Relaxed structures: Mg14AlGa

Shear strain was applied to Mg14AlGa between [100] and [001]. The strain is the decrease of the right angle between them, in hundredths of a radian. Indices refer to the conventional cell of the ordered crystal (Amm2). On the hexagonal axes of the simpler crystal in which Mg and Ga aren't told apart, [001] is of the type <10-10> and [100] is of the type <0001>. Only the atoms relaxed in the strained cells.

Mg14AlGa (Amm2), +1.5% shear strain between [100] and [001], relaxed in PBEsol (VASP):
{"group": "Cm", "cell": {"a": 10.828, "b": 6.287, "c": 10.103, "beta": 90.86}, "sites": [["Al", "2a", 0.1678, 0, 0.5006], ["Ga", "2a", 0.1684, 0.5, 0.5004], ["Mg", "2a", 0.1652, 0, 0.9999], ["Mg", "2a", 0.1654, 0.5, 0.9999], ["Mg", "2a", 0.3322, 0, 0.2515], ["Mg", "2a", 0.3324, 0.5, 0.7467], ["Mg", "2a", 0.3325, 0, 0.7477], ["Mg", "2a", 0.3326, 0.5, 0.252], ["Mg", "4b", 0.0853, 0.2504, 0.7405], ["Mg", "4b", 0.0855, 0.2506, 0.2605], ["Mg", "4b", 0.4136, 0.2498, 0.4997], ["Mg", "4b", 0.4174, 0.2501, 0.9999]]}

Mg14AlGa (Amm2), +3% shear strain between [100] and [001], relaxed in PBEsol (VASP):
{"group": "Cm", "cell": {"a": 10.829, "b": 6.287, "c": 10.104, "beta": 91.72}, "sites": [["Al", "2a", 0.1675, 0, 0.5012], ["Ga", "2a", 0.168, 0.5, 0.5009], ["Mg", "2a", 0.165, 0, 0.9999], ["Mg", "2a", 0.1652, 0.5, 0.9998], ["Mg", "2a", 0.3323, 0, 0.251], ["Mg", "2a", 0.3325, 0.5, 0.7461], ["Mg", "2a", 0.3329, 0, 0.7475], ["Mg", "2a", 0.333, 0.5, 0.2513], ["Mg", "4b", 0.0854, 0.2503, 0.7409], ["Mg", "4b", 0.0859, 0.2508, 0.2611], ["Mg", "4b", 0.4132, 0.2498, 0.4993], ["Mg", "4b", 0.4173, 0.2501, 0.9999]]}

Mg14AlGa (Amm2), +4.5% shear strain between [100] and [001], relaxed in PBEsol (VASP):
{"group": "Cm", "cell": {"a": 10.83, "b": 6.287, "c": 10.105, "beta": 92.58}, "sites": [["Al", "2a", 0.1671, 0, 0.5018], ["Ga", "2a", 0.1675, 0.5, 0.5015], ["Mg", "2a", 0.1647, 0, 0.9998], ["Mg", "2a", 0.165, 0.5, 0.9997], ["Mg", "2a", 0.3326, 0.5, 0.7456], ["Mg", "2a", 0.3327, 0, 0.2503], ["Mg", "2a", 0.3332, 0, 0.7471], ["Mg", "2a", 0.3337, 0.5, 0.2504], ["Mg", "4b", 0.0854, 0.2502, 0.7414], ["Mg", "4b", 0.0865, 0.251, 0.2618], ["Mg", "4b", 0.4128, 0.2498, 0.4989], ["Mg", "4b", 0.4172, 0.2501, 0.9999]]}
